Relaxed structures: In4Al3P6As

One point defect at a time was put into In4Al3P6As: As-on-P antisite (site 3 of 6); In vacancy (site 1 of 4). The perfect cell has 28 atoms. Its lattice was held, and the atoms relaxed.

In4Al3P6As (P1), relaxed in r2SCAN (VASP):
28
Lattice="-1.1311 4.0529 5.6301 1.1311 4.0529 -5.6301 -14.4905 -2.0264 -0.0138" pbc="T T T"
P -1.126 4.052 -4.477
In -5.42 2.027 -3.949
P -11.679 2.027 -3.709
P -7.748 2.027 -2.898
Al -11.951 4.053 -2.441
P -3.506 2.026 -2.264
Al -8.09 4.053 -1.665
P -14.152 0 -1.533
P -14.152 4.053 -1.533
In -3.898 4.052 -0.795
P -10.277 0 -0.747
P -10.277 4.053 -0.747
In -14.471 2.026 -0.018
As -6.37 0 0.074
As -6.37 4.053 0.074
In -10.525 2.027 0.778
In -10.525 6.08 0.778
P -2.258 4.052 1.153
In -6.551 2.027 1.681
P -12.81 2.027 1.921
Al -2.47 2.026 2.421
Al -2.47 6.079 2.421
P -8.879 2.027 2.732
Al -13.082 4.053 3.189
P -4.637 2.026 3.366
Al -9.221 4.053 3.965
In -5.029 4.052 4.835
In -15.602 2.026 5.612

In4Al3P6As (started in P1), relaxed in PBEsol (VASP) (doubtful: it relaxed to a cell whose proportions differ from the given one's by over 8%):
{"group": "Cm", "cell": {"a": 28.917, "b": 4.047, "c": 5.72, "beta": 101.29}, "sites": [["Al", "2a", 0.0684, 0.5, 0.5701], ["Al", "2a", 0.2907, 0, 0.2948], ["Al", "2a", 0.4292, 0, 0.4317], ["As", "2a", 0.2191, 0, 0.9854], ["In", "2a", 0.1399, 0, 0.1407], ["In", "2a", 0.2143, 0.5, 0.7], ["In", "2a", 0.3576, 0.5, 0.8601], ["In", "2a", 0.4993, 0.5, 0.0006], ["P", "2a", 0.0698, 0, 0.7957], ["P", "2a", 0.1368, 0.5, 0.4011], ["P", "2a", 0.2873, 0.5, 0.5143], ["P", "2a", 0.3598, 0, 0.1296], ["P", "2a", 0.4285, 0.5, 0.6574], ["P", "2a", 0.4989, 0, 0.2686]]}

A neutral As-on-P antisite (site 3 of 6) in In4Al3P6As (P1), 28-atom cell, relaxed in r2SCAN (VASP):
28
Lattice="-1.1311 4.0529 5.6301 1.1311 4.0529 -5.6301 -14.4905 -2.0264 -0.0138" pbc="T T T"
In -9.4 2.065 -4.813
P -1.133 4.052 -4.481
In -5.407 2.024 -3.952
P -11.701 2.026 -3.711
P -7.726 2.025 -2.89
Al -12.012 4.053 -2.474
P -3.499 2.024 -2.265
Al -8.022 4.054 -1.669
P -14.155 0 -1.534
P 0.303 6.079 -1.526
In -3.875 4.053 -0.801
P -10.277 0 -0.747
As -10.279 4.053 -0.744
In -14.472 2.028 -0.026
As -6.368 -0.001 0.076
As -6.333 4.054 0.079
In -10.531 1.988 0.816
P -2.251 4.053 1.151
In -6.547 2.029 1.674
P -12.828 2.028 1.92
Al -2.488 2.027 2.408
Al -2.468 6.078 2.416
P -8.861 2.029 2.739
Al -13.087 4.053 3.193
P -4.644 2.028 3.361
Al -9.218 4.053 3.973
In -5.031 4.052 4.83
In -15.612 2.024 5.604

A neutral As-on-P antisite (site 3 of 6) in In4Al3P6As (P1), 28-atom cell, relaxed in PBEsol (VASP) (doubtful: it relaxed to a cell whose proportions differ from the given one's by over 8%):
28
Lattice="-1.1268 4.047 5.6079 1.1268 4.047 -5.6079 -14.4585 -2.0235 -0.0185" pbc="T T T"
In -9.38 2.063 -4.795
P -1.129 4.046 -4.469
In -5.394 2.021 -3.935
P -11.675 2.022 -3.705
P -7.707 2.021 -2.886
Al -11.991 4.047 -2.472
P -3.496 2.021 -2.255
Al -8.005 4.048 -1.669
P -14.128 0 -1.526
P 0.296 6.07 -1.514
In -3.863 4.047 -0.8
P -10.259 0 -0.74
As -10.261 4.047 -0.74
In -14.439 2.025 -0.031
As -6.349 -0.001 0.076
As -6.312 4.048 0.08
In -10.507 1.984 0.811
P -2.242 4.048 1.142
In -6.531 2.026 1.668
P -12.798 2.025 1.904
Al -2.483 2.024 2.395
Al -2.461 6.07 2.403
P -8.839 2.027 2.722
Al -13.059 4.047 3.176
P -4.638 2.025 3.349
Al -9.2 4.048 3.953
In -5.016 4.046 4.809
In -15.575 2.021 5.577

A neutral In vacancy (site 1 of 4) in In4Al3P6As (P1), 28-atom cell, relaxed in r2SCAN (VASP):
27
Lattice="-1.1311 4.0529 5.6301 1.1311 4.0529 -5.6301 -14.4905 -2.0264 -0.0138" pbc="T T T"
P -0.352 4.052 -4.299
In -5.489 2.043 -4
P -12.396 2.027 -3.797
Al -1.148 2.012 -3.137
P -7.943 2.03 -3.01
Al -12.147 -0.022 -2.424
Al -12.175 4.077 -2.429
P -3.435 2.079 -2.342
Al -8.163 4.05 -1.693
P -14.202 -0.212 -1.308
P -14.205 4.289 -1.294
P -10.33 0.034 -0.808
P -10.393 4.014 -0.812
In -3.865 4.044 -0.764
In -14.461 2.037 -0.08
As -6.136 0.01 0.009
As -6.392 4.034 0.036
In -10.919 6.08 0.638
In -10.583 2.025 0.791
P -2.219 4.049 1.173
In -6.495 2.007 1.678
P -12.863 2.026 1.929
Al -2.25 2.039 2.5
P -8.86 2.02 2.709
P -4.502 1.965 3.325
Al -9.189 4.057 3.957
In -4.57 4.057 4.804

A neutral In vacancy (site 1 of 4) in In4Al3P6As (P1), 28-atom cell, relaxed in PBEsol (VASP) (doubtful: it relaxed to a cell whose proportions differ from the given one's by over 8%):
27
Lattice="-1.1268 4.047 5.6079 1.1268 4.047 -5.6079 -14.4585 -2.0235 -0.0185" pbc="T T T"
P -0.326 4.045 -4.312
In -5.48 2.044 -3.973
P -12.385 2.023 -3.817
Al -1.128 2.018 -3.126
P -7.932 2.025 -3.013
Al -12.142 -0.016 -2.424
Al -12.172 4.065 -2.431
P -3.425 2.077 -2.338
Al -8.157 4.041 -1.691
P -14.184 -0.259 -1.267
P -14.187 4.329 -1.253
P -10.32 0.036 -0.808
P -10.386 4.006 -0.811
In -3.847 4.037 -0.76
In -14.424 2.033 -0.107
As -6.1 0.011 0.004
As -6.371 4.03 0.034
In -10.916 6.072 0.631
In -10.563 2.022 0.788
P -2.203 4.044 1.166
In -6.475 2.003 1.681
P -12.842 2.023 1.911
Al -2.223 2.027 2.488
P -8.836 2.018 2.692
P -4.483 1.962 3.311
Al -9.171 4.054 3.945
In -4.527 4.054 4.793
